Relaxed structures: Hg4STe3

Biaxial strain was applied to Hg4STe3 in the (001) plane. Positive strain is tensile. The atoms and the rest of the lattice relaxed, so that the only stress is the imposed one.

Hg4STe3 (P-43m), relaxed in r2SCAN (VASP):
{"group": "P-43m", "cell": {"a": 6.421}, "sites": [["Hg", "4e", 0.2637, 0.2637, 0.7363], ["S", "1b", 0.5, 0.5, 0.5], ["Te", "3d", 0, 0, 0.5]]}

Hg4STe3 (P-43m), relaxed in GAM (VASP):
{"group": "P-43m", "cell": {"a": 6.636}, "sites": [["Hg", "4e", 0.2631, 0.2631, 0.7369], ["S", "1b", 0.5, 0.5, 0.5], ["Te", "3d", 0, 0, 0.5]]}

Hg4STe3 (P-43m), -1.5% biaxial strain in the (001) plane, relaxed in r2SCAN (VASP):
{"group": "P-42m", "cell": {"a": 6.325, "c": 6.558}, "sites": [["Hg", "4n", 0.2639, 0.2639, 0.7365], ["S", "1b", 0.5, 0.5, 0.5], ["Te", "1c", 0, 0, 0.5], ["Te", "2e", 0, 0.5, 0]]}

Hg4STe3 (P-43m), -1.5% biaxial strain in the (001) plane, relaxed in PBEsol (VASP):
{"group": "P-42m", "cell": {"a": 6.267, "c": 6.499}, "sites": [["Hg", "4n", 0.2641, 0.2641, 0.7363], ["S", "1b", 0.5, 0.5, 0.5], ["Te", "1c", 0, 0, 0.5], ["Te", "2e", 0, 0.5, 0]]}

Hg4STe3 (P-43m), -1.5% biaxial strain in the (001) plane, relaxed in GAM (VASP):
{"group": "P-42m", "cell": {"a": 6.536, "c": 6.762}, "sites": [["Hg", "4n", 0.2633, 0.2633, 0.7369], ["S", "1b", 0.5, 0.5, 0.5], ["Te", "1c", 0, 0, 0.5], ["Te", "2e", 0, 0.5, 0]]}

Hg4STe3 (P-43m), -0.75% biaxial strain in the (001) plane, relaxed in r2SCAN (VASP):
{"group": "P-42m", "cell": {"a": 6.373, "c": 6.491}, "sites": [["Hg", "4n", 0.2638, 0.2638, 0.7364], ["S", "1b", 0.5, 0.5, 0.5], ["Te", "1c", 0, 0, 0.5], ["Te", "2e", 0, 0.5, 0]]}

Hg4STe3 (P-43m), -0.75% biaxial strain in the (001) plane, relaxed in PBEsol (VASP):
{"group": "P-42m", "cell": {"a": 6.315, "c": 6.432}, "sites": [["Hg", "4n", 0.264, 0.264, 0.7362], ["S", "1b", 0.5, 0.5, 0.5], ["Te", "1c", 0, 0, 0.5], ["Te", "2e", 0, 0.5, 0]]}

Hg4STe3 (P-43m), -0.75% biaxial strain in the (001) plane, relaxed in GAM (VASP):
{"group": "P-42m", "cell": {"a": 6.586, "c": 6.7}, "sites": [["Hg", "4n", 0.2632, 0.2632, 0.7369], ["S", "1b", 0.5, 0.5, 0.5], ["Te", "1c", 0, 0, 0.5], ["Te", "2e", 0, 0.5, 0]]}

Hg4STe3 (P-43m), +0.75% biaxial strain in the (001) plane, relaxed in r2SCAN (VASP):
{"group": "P-42m", "cell": {"a": 6.469, "c": 6.349}, "sites": [["Hg", "4n", 0.2636, 0.2636, 0.7362], ["S", "1b", 0.5, 0.5, 0.5], ["Te", "1c", 0, 0, 0.5], ["Te", "2e", 0, 0.5, 0]]}

Hg4STe3 (P-43m), +0.75% biaxial strain in the (001) plane, relaxed in PBEsol (VASP):
{"group": "P-42m", "cell": {"a": 6.41, "c": 6.29}, "sites": [["Hg", "4n", 0.2638, 0.2638, 0.736], ["S", "1b", 0.5, 0.5, 0.5], ["Te", "1c", 0, 0, 0.5], ["Te", "2e", 0, 0.5, 0]]}

Hg4STe3 (P-43m), +0.75% biaxial strain in the (001) plane, relaxed in GAM (VASP):
{"group": "P-42m", "cell": {"a": 6.685, "c": 6.569}, "sites": [["Hg", "4n", 0.2631, 0.2631, 0.7369], ["S", "1b", 0.5, 0.5, 0.5], ["Te", "1c", 0, 0, 0.5], ["Te", "2e", 0, 0.5, 0]]}

Hg4STe3 (P-43m), +1.5% biaxial strain in the (001) plane, relaxed in r2SCAN (VASP):
{"group": "P-42m", "cell": {"a": 6.518, "c": 6.28}, "sites": [["Hg", "4n", 0.2635, 0.2635, 0.7361], ["S", "1b", 0.5, 0.5, 0.5], ["Te", "1c", 0, 0, 0.5], ["Te", "2e", 0, 0.5, 0]]}

Hg4STe3 (P-43m), +1.5% biaxial strain in the (001) plane, relaxed in PBEsol (VASP):
{"group": "P-42m", "cell": {"a": 6.458, "c": 6.223}, "sites": [["Hg", "4n", 0.2637, 0.2637, 0.7359], ["S", "1b", 0.5, 0.5, 0.5], ["Te", "1c", 0, 0, 0.5], ["Te", "2e", 0, 0.5, 0]]}

Hg4STe3 (P-43m), +1.5% biaxial strain in the (001) plane, relaxed in GAM (VASP):
{"group": "P-42m", "cell": {"a": 6.735, "c": 6.506}, "sites": [["Hg", "4n", 0.263, 0.263, 0.7369], ["S", "1b", 0.5, 0.5, 0.5], ["Te", "1c", 0, 0, 0.5], ["Te", "2e", 0, 0.5, 0]]}

Hg4STe3 (P-43m), +1.5% biaxial strain in the (001) plane, other dimensions held, relaxed in r2SCAN (VASP):
{"group": "P-42m", "cell": {"a": 6.518, "c": 6.421}, "sites": [["Hg", "4n", 0.2634, 0.2634, 0.7365], ["S", "1b", 0.5, 0.5, 0.5], ["Te", "1c", 0, 0, 0.5], ["Te", "2e", 0, 0.5, 0]]}

Hg4STe3 (P-43m), +1.5% biaxial strain in the (001) plane, other dimensions held, relaxed in PBEsol (VASP):
{"group": "P-42m", "cell": {"a": 6.458, "c": 6.363}, "sites": [["Hg", "4n", 0.2635, 0.2635, 0.7363], ["S", "1b", 0.5, 0.5, 0.5], ["Te", "1c", 0, 0, 0.5], ["Te", "2e", 0, 0.5, 0]]}

Hg4STe3 (P-43m), +1.5% biaxial strain in the (001) plane, other dimensions held, relaxed in GAM (VASP):
{"group": "P-42m", "cell": {"a": 6.735, "c": 6.636}, "sites": [["Hg", "4n", 0.263, 0.263, 0.737], ["S", "1b", 0.5, 0.5, 0.5], ["Te", "1c", 0, 0, 0.5], ["Te", "2e", 0, 0.5, 0]]}
